Mo3ReS6Te2 (Imm2)

The starting structure is that of MoS2 (P6_3/mmc), with 1/4 of the S replaced by Te and 1/4 of the Mo replaced by Re in one ordered arrangement.

r2SCAN+D3(BJ): meta-GGA DFT (VASP), gave the structure

Computing times, on virtual CPUs of a shared Intel Xeon server
Method | k-points | One run
r2SCAN+D3(BJ) (VASP) | 10×10×10 | 5.7 min on 16 CPUs
One run is the wall time to compute the 12-atom cell from scratch, at fixed geometry with those k-points, plus any analysis of its bands, orbitals and charges, which differs between methods.

The formation energy's elemental references include the S8 molecule. The density of states is a broadened average over interpolated bands, and can be 20% or more from the value at the Fermi level itself.

data_Mo3ReS6Te2
_symmetry_space_group_name_H-M 'Imm2'
_symmetry_Int_Tables_number 44
_cell_length_a 3.228
_cell_length_b 25.898
_cell_length_c 5.619
_cell_angle_alpha 90
_cell_angle_beta 90
_cell_angle_gamma 90
loop_
_atom_site_label
_atom_site_fract_x
_atom_site_fract_y
_atom_site_fract_z
S1 0 0.1908 0.3287
S2 0 0.3093 0.3314
S3 0 0.4366 0.6778
Mo1 0 0.2498 0.663
Mo2 0 0.5 0.3725
Te1 0 0.0703 0.6612
Re1 0 0 0.3033

Property | r2SCAN+D3(BJ)
Formation energy (eV/atom) | −0.702
Volume per atom (Å³) | 19.57
Density of states within 0.4 eV of E_F (states/eV per atom) | 0.28

It has no band gap in r2SCAN+D3(BJ), and the states at the Fermi level are mainly Mo d and Re d.